Monoclinic NaLi2VF6 from first principles

The starting structure is that of Na3NiF6 (P21/c), with Ni replaced by V, and the Na on one of its sites replaced by Li.

Method
VASP relaxed the atoms and the lattice in PBE+U, with PBE PAW potentials (Li_sv, F, Na_pv, V_pv), a 520 eV cutoff, Gaussian smearing of 0.05 eV, U = 3.25 eV on V d and 5×4×3 k-points along the computed cell's own vectors. r2SCAN was run once at that geometry, with no U, from the same starting spins. The spins are collinear and spin–orbit coupling is left out, so no moment has an orbital part. An atom's moment is the part within a sphere round it, so the atoms' moments needn't add up to the cell's. In a test, such moments on V to Ni lay typically 0.2 to 0.4 μB from measured ordered moments. In a test, a search of spin orders like the one below ended with antiparallel spins for three in four known antiferromagnets, and with parallel ones for seven in eight ferromagnets.

Computing times, on virtual CPUs of a shared server
Method | k-points | Work | Runs | Total CPU time
PBE+U (VASP) | 5×4×3 | 1 cell of 20 atoms, relaxed | 3 | 2.7 h
r2SCAN (VASP) | 5×4×3 | 1 cell of 20 atoms, fixed geometry | 1 | 81 min
A total includes any relaxation, mostly from another method's geometry, and further runs for band edges, spin states, other properties or references, whose cells and meshes can differ.

The PBE+U formation energy is against the pure elements, each relaxed by the same method but with no U on V. It includes the fitted corrections of Wang et al. (2021) that the Materials Project uses: −0.462 eV for each F and −1.700 eV for each V. In a test on known compounds, such values lay typically 0.05 eV per atom from measured enthalpies, and over 0.18 in one case of ten. It doesn't show whether the crystal is stable against other compounds.

Structure
The crystal is monoclinic, P21/c (No. 14), with a = 5.426 Å, b = 5.350 Å, c = 9.565 Å, β = 122.9°. These and the sites are of the conventional cell, and the computed one has 20 atoms.

Element | Site | Position | Spin moment in PBE+U (μB) | Spin moment in r2SCAN (μB)
Li | 4e | 0.6968, 0.0084, 0.2302 | 0.00 | 0.00
F | 4e | 0.0135, 0.8120, 0.3986 | 0.00 | 0.00
F | 4e | 0.2666, 0.3587, 0.4435 | 0.00 | 0.00
F | 4e | 0.6469, 0.3649, 0.2816 | 0.01 | 0.01
Na | 2d | 1/2, 0, 1/2 | 0.00 | 0.00
V | 2a | 0, 0, 0 | 1.90 | 1.86

Results
Net spin moment of the 20-atom cell: PBE+U gives 4.00 μB, r2SCAN gives 4.00 μB
Formation energy: PBE+U gives −3.182 eV/atom
Volume: PBE+U gives 11.65 Å³ per atom

In PBE+U the state given has parallel spins, and a gap at the computed k-points. Its spins started with sizes of 3 μB on V. The crystal was first relaxed from a start with parallel spins, and one other pattern of signs was then tried at that geometry. The first state is the one given. The other had antiparallel spins that cancel, and lay within 1 meV per atom of V of it, above or below. So small a difference leaves the true order open. The relaxation kept the symmetry of the atoms and their starting spins. Any distortions of under 0.02 Å were then averaged out.